Relaxed structures: HfSiO4

Biaxial strain was applied to HfSiO4 in the (001) plane. Positive strain is tensile. Indices refer to the conventional cell of the ordered crystal (F-43m). The atoms and the rest of the lattice relaxed, so that the only stress is the imposed one.

HfSiO4 (F-43m), relaxed in PBE (VASP):
{"group": "F-43m", "cell": {"a": 8.244}, "sites": [["Hf", "4d", 0.25, 0.25, 0.75], ["O", "16e", 0.1144, 0.1144, 0.6144], ["Si", "4b", 0, 0, 0.5]]}

HfSiO4 (F-43m), -0.8% biaxial strain in the (001) plane, relaxed in PBE (VASP):
{"group": "I-4m2", "cell": {"a": 5.783, "c": 8.345}, "sites": [["Hf", "2c", 0, 0.5, 0.25], ["O", "8i", 0, 0.2293, 0.3862], ["Si", "2b", 0, 0, 0.5]]}

HfSiO4 (F-43m), -0.8% biaxial strain in the (001) plane, relaxed in PBEsol (SIESTA):
{"group": "I-4m2", "cell": {"a": 5.76, "c": 8.314}, "sites": [["Hf", "2c", 0, 0.5, 0.25], ["O", "8i", 0, 0.2304, 0.3856], ["Si", "2b", 0, 0, 0.5]]}

HfSiO4 (F-43m), -1.6% biaxial strain in the (001) plane, relaxed in PBE (VASP):
{"group": "I-4m2", "cell": {"a": 5.736, "c": 8.445}, "sites": [["Hf", "2c", 0, 0.5, 0.25], ["O", "8i", 0, 0.2299, 0.3867], ["Si", "2b", 0, 0, 0.5]]}

HfSiO4 (F-43m), -1.6% biaxial strain in the (001) plane, relaxed in PBEsol (SIESTA):
{"group": "I-4m2", "cell": {"a": 5.714, "c": 8.414}, "sites": [["Hf", "2c", 0, 0.5, 0.25], ["O", "8i", 0, 0.2311, 0.3862], ["Si", "2b", 0, 0, 0.5]]}

HfSiO4 (F-43m), -2.4% biaxial strain in the (001) plane, relaxed in PBE (VASP):
{"group": "I-4m2", "cell": {"a": 5.69, "c": 8.543}, "sites": [["Hf", "2c", 0, 0.5, 0.25], ["O", "8i", 0, 0.2305, 0.3872], ["Si", "2b", 0, 0, 0.5]]}

HfSiO4 (F-43m), -2.4% biaxial strain in the (001) plane, relaxed in PBEsol (SIESTA):
{"group": "I-4m2", "cell": {"a": 5.667, "c": 8.513}, "sites": [["Hf", "2c", 0, 0.5, 0.25], ["O", "8i", 0, 0.2317, 0.3867], ["Si", "2b", 0, 0, 0.5]]}

HfSiO4 (F-43m), -2.4% biaxial strain in the (001) plane, other dimensions held, relaxed in PBE (VASP):
{"group": "I-4m2", "cell": {"a": 5.69, "c": 8.244}, "sites": [["Hf", "2c", 0, 0.5, 0.25], ["O", "8i", 0, 0.2297, 0.3863], ["Si", "2b", 0, 0, 0.5]]}

HfSiO4 (F-43m), -2.4% biaxial strain in the (001) plane, other dimensions held, relaxed in PBEsol (SIESTA):
{"group": "I-4m2", "cell": {"a": 5.667, "c": 8.212}, "sites": [["Hf", "2c", 0, 0.5, 0.25], ["O", "8i", 0, 0.2306, 0.3859], ["Si", "2b", 0, 0, 0.5]]}
